Relaxed structures: HfNb2Sn

In HfNb2Sn, every Nb atom was replaced by Mo or W. Each began in the structure of HfNb2Sn, and the atoms and the lattice relaxed within its symmetry.

HfNb2Sn (P21/m), relaxed in TM (VASP):
{"group": "P2_1/m", "cell": {"a": 4.381, "b": 3.576, "c": 10.341, "beta": 101.71}, "sites": [["Hf", "2e", 0.1845, 0.75, 0.3879], ["Nb", "2e", 0.0579, 0.25, 0.1205], ["Nb", "2e", 0.4475, 0.25, 0.8905], ["Sn", "2e", 0.3445, 0.75, 0.6734]]}

HfW2Sn (P21/m), relaxed in r2SCAN (VASP):
{"group": "P2_1/m", "cell": {"a": 4.552, "b": 3.361, "c": 10.016, "beta": 103.08}, "sites": [["Hf", "2e", 0.1857, 0.75, 0.372], ["Sn", "2e", 0.3349, 0.75, 0.6692], ["W", "2e", 0.0581, 0.25, 0.1167], ["W", "2e", 0.4487, 0.25, 0.8971]]}

HfW2Sn (P21/m), relaxed in TM (VASP):
{"group": "P2_1/m", "cell": {"a": 4.535, "b": 3.332, "c": 10.003, "beta": 102.99}, "sites": [["Hf", "2e", 0.1852, 0.75, 0.3735], ["Sn", "2e", 0.3356, 0.75, 0.6682], ["W", "2e", 0.0578, 0.25, 0.1166], ["W", "2e", 0.4484, 0.25, 0.8961]]}

HfMo2Sn (P21/m), held on the lattice of HfNb2Sn, relaxed in PBEsol (VASP):
{"group": "P2_1/m", "cell": {"a": 4.308, "b": 3.608, "c": 10.297, "beta": 101.24}, "sites": [["Hf", "2e", 0.1734, 0.75, 0.3801], ["Mo", "2e", 0.0514, 0.25, 0.1145], ["Mo", "2e", 0.4497, 0.25, 0.8957], ["Sn", "2e", 0.3541, 0.75, 0.6818]]}
